Relaxed structures: HfTi3Sn2

In HfTi3Sn2, every Sn atom was replaced by Ge, In or Pb. Each began in the structure of HfTi3Sn2, and the atoms and the lattice relaxed within its symmetry.

HfTi3Sn2 (P-3m1), relaxed in r2SCAN (VASP):
{"group": "P-3m1", "cell": {"a": 4.825, "c": 11.382}, "sites": [["Hf", "2d", "1/3", "2/3", 0.376], ["Sn", "2d", "1/3", "2/3", 0.121], ["Sn", "2d", "1/3", "2/3", 0.6303], ["Ti", "1a", 0, 0, 0], ["Ti", "1b", 0, 0, 0.5], ["Ti", "2c", 0, 0, 0.245], ["Ti", "2d", "1/3", "2/3", 0.8753]]}

HfTi3Sn2 (P-3m1), relaxed in PBEsol (GPAW):
{"group": "P-3m1", "cell": {"a": 4.784, "c": 11.276}, "sites": [["Hf", "2d", "1/3", "2/3", 0.3763], ["Sn", "2d", "1/3", "2/3", 0.1208], ["Sn", "2d", "1/3", "2/3", 0.6308], ["Ti", "1a", 0, 0, 0], ["Ti", "1b", 0, 0, 0.5], ["Ti", "2c", 0, 0, 0.245], ["Ti", "2d", "1/3", "2/3", 0.8755]]}

HfTi3Sn2 (P-3m1), relaxed in MS-B86bl (VASP):
{"group": "P-3m1", "cell": {"a": 4.824, "c": 11.391}, "sites": [["Hf", "2d", "1/3", "2/3", 0.3766], ["Sn", "2d", "1/3", "2/3", 0.1216], ["Sn", "2d", "1/3", "2/3", 0.6307], ["Ti", "1a", 0, 0, 0], ["Ti", "1b", 0, 0, 0.5], ["Ti", "2c", 0, 0, 0.2457], ["Ti", "2d", "1/3", "2/3", 0.8762]]}

HfTi3Ge2 (P-3m1), relaxed in PBEsol (GPAW):
{"group": "P-3m1", "cell": {"a": 4.567, "c": 10.756}, "sites": [["Ge", "2d", "1/3", "2/3", 0.1202], ["Ge", "2d", "1/3", "2/3", 0.6302], ["Hf", "2d", "1/3", "2/3", 0.3747], ["Ti", "1a", 0, 0, 0], ["Ti", "1b", 0, 0, 0.5], ["Ti", "2c", 0, 0, 0.2434], ["Ti", "2d", "1/3", "2/3", 0.8755]]}

HfTi3Ge2 (P-3m1), relaxed in MS-B86bl (VASP):
{"group": "P-3m1", "cell": {"a": 4.594, "c": 10.871}, "sites": [["Ge", "2d", "1/3", "2/3", 0.1208], ["Ge", "2d", "1/3", "2/3", 0.6294], ["Hf", "2d", "1/3", "2/3", 0.3745], ["Ti", "1a", 0, 0, 0], ["Ti", "1b", 0, 0, 0.5], ["Ti", "2c", 0, 0, 0.2438], ["Ti", "2d", "1/3", "2/3", 0.8754]]}

HfTi3Pb2 (P-3m1), held on the lattice of HfTi3Sn2, relaxed in r2SCAN (VASP):
{"group": "P-3m1", "cell": {"a": 4.825, "c": 11.382}, "sites": [["Hf", "2d", "1/3", "2/3", 0.3777], ["Pb", "2d", "1/3", "2/3", 0.1217], ["Pb", "2d", "1/3", "2/3", 0.632], ["Ti", "1a", 0, 0, 0], ["Ti", "1b", 0, 0, 0.5], ["Ti", "2c", 0, 0, 0.2447], ["Ti", "2d", "1/3", "2/3", 0.8766]]}

HfTi3Pb2 (P-3m1), held on the lattice of HfTi3Sn2, relaxed in PBEsol (GPAW):
{"group": "P-3m1", "cell": {"a": 4.783, "c": 11.276}, "sites": [["Hf", "2d", "1/3", "2/3", 0.3889], ["Pb", "2d", "1/3", "2/3", 0.1292], ["Pb", "2d", "1/3", "2/3", 0.642], ["Ti", "1a", 0, 0, 0], ["Ti", "1b", 0, 0, 0.5], ["Ti", "2c", 0, 0, 0.2453], ["Ti", "2d", "1/3", "2/3", 0.8872]]}

HfTi3Pb2 (P-3m1), held on the lattice of HfTi3Sn2, relaxed in MS-B86bl (VASP):
{"group": "P-3m1", "cell": {"a": 4.824, "c": 11.395}, "sites": [["Hf", "2d", "1/3", "2/3", 0.3789], ["Pb", "2d", "1/3", "2/3", 0.1228], ["Pb", "2d", "1/3", "2/3", 0.6328], ["Ti", "1a", 0, 0, 0], ["Ti", "1b", 0, 0, 0.5], ["Ti", "2c", 0, 0, 0.2454], ["Ti", "2d", "1/3", "2/3", 0.878]]}
